Computed properties of FeMn6Pd (Pmm2)

FeMn6Pd was built from FeCo6Pd (Pmm2; itself made from RhCo3 by substitution) by replacing Co by Mn.

How was it computed?
We optimised the atoms and lattice with plane-wave PBEsol in our DFT code, keeping the symmetry. For comparison we relaxed it with the machine-learned potential MACE-MPA-0.

Computing times, on virtual CPUs of a shared AMD EPYC server
Method | k-points | One run
PBEsol (our DFT code) | 15×5×9 | 2.4 min on 2 CPUs
r2SCAN (VASP) | 15×5×9 | not given
MACE-MPA-0 | n/a | under 1 s on 1 CPU
PBEsol+DMFT (w2dynamics) | 14×8×4 | not given
One run is the wall time to compute the 8-atom cell from scratch, at fixed geometry with those k-points, plus any analysis of its bands, orbitals and charges, which differs between methods. DMFT's k-points and times are for primitive cells, which can have fewer atoms, and one run covers its bands and all the iterations of its loop.

The formation energy's elemental references include antiferromagnetic fcc Mn. Bulk FeMn6Pd was computed with parallel spins. At its relaxed geometry under PBEsol, one antiparallel start ends within 15 meV per magnetic atom, so the true order is left open.

What does the calculation predict?
Formation energy (eV/atom): PBEsol gives 0.048, MACE-MPA-0 gives 0.060
Spin moment per atom (μB): PBEsol gives 0.01
Volume per atom (Å³): PBEsol gives 10.82, MACE-MPA-0 gives 11.89
Bulk modulus (GPa): MACE-MPA-0 gives 113

It has no band gap in PBEsol, and the states at the Fermi level are mainly Mn d. The hybrid HSE06 in our DFT code has no result, as its electronic state failed the program's own checks. The hybrid HISS in our DFT code has no result, as its electronic state failed the program's own checks. Dynamical mean-field theory (PBEsol+DMFT in w2dynamics; U = 6.6 eV and J = 0.82 eV on Fe d; U = 6 eV and J = 0.76 eV on Mn d; U = 5.1 eV and J = 0.7 eV on Pd d) describes the paramagnet at 600 K. Such results depend on U and J. The paramagnet is a Fermi liquid. It has a mass enhancement of 1.7 and no large unscreened d moment.

What is known of its stability?
At 0 K, MACE-MPA-0 finds no imaginary vibration in a supercell of 64 atoms. In PBEsol it is unstable against its elements.

Where are the atoms?
The crystal is orthorhombic (Pmm2). Its primitive cell in extended XYZ format, in Å:
8
Lattice="2.5051 0 0 0 7.9958 0 0 0 4.3227" pbc="T T T"
Fe 0 3.998 1.438
Mn 0 0 1.435
Mn 1.253 1.978 0.756
Mn 1.253 6.018 0.756
Mn 1.253 0 3.595
Mn 0 1.896 2.862
Mn 0 6.1 2.862
Pd 1.253 3.998 3.585